Computed properties of CoAuSn8 (C222)

This crystal was derived from PdAuSn8 (C2; itself made from AuSn4 by substitution) by replacing Pd by Co.

PBEsol: plane-wave DFT, gave the structure
MACE-MPA-0: machine-learned potential, relaxed for itself

Computing times, on virtual CPUs of a shared Intel Xeon (Granite Rapids) server
Method | k-points | One run
PBEsol | 6×6×5 | 3.4 min on 1 CPU
MACE-MPA-0 | n/a | under 1 s on 1 CPU
One run is the wall time to compute the 10-atom cell from scratch, at fixed geometry with those k-points, plus any analysis of its bands, orbitals and charges, which differs between methods.

The density of states is a broadened average over interpolated bands, and can be 20% or more from the value at the Fermi level itself. The properties listed below are for a state with no moment on Co.

The crystal is orthorhombic, C222 (No. 21), with a = 6.409 Å, b = 11.312 Å, c = 6.391 Å. Its sites are Co 2a (0, 0, 0); Sn 8l (0.320, 0.1221, 0.155), 8l (0.152, 0.1277, 0.682); Au 2c (0, 1/2, 1/2).

Formation energy (eV/atom): PBEsol gives −0.130, MACE-MPA-0 gives −0.071
Volume per atom (Å³): PBEsol gives 23.17, MACE-MPA-0 gives 24.25
Bulk modulus (GPa): MACE-MPA-0 gives 56
Density of states at E_F (states/eV per atom): PBEsol gives 0.38

It has no band gap in PBEsol, and the states at the Fermi level are mainly Sn p and Co d.

At 0 K, MACE-MPA-0 finds no imaginary vibration in a supercell of 80 atoms.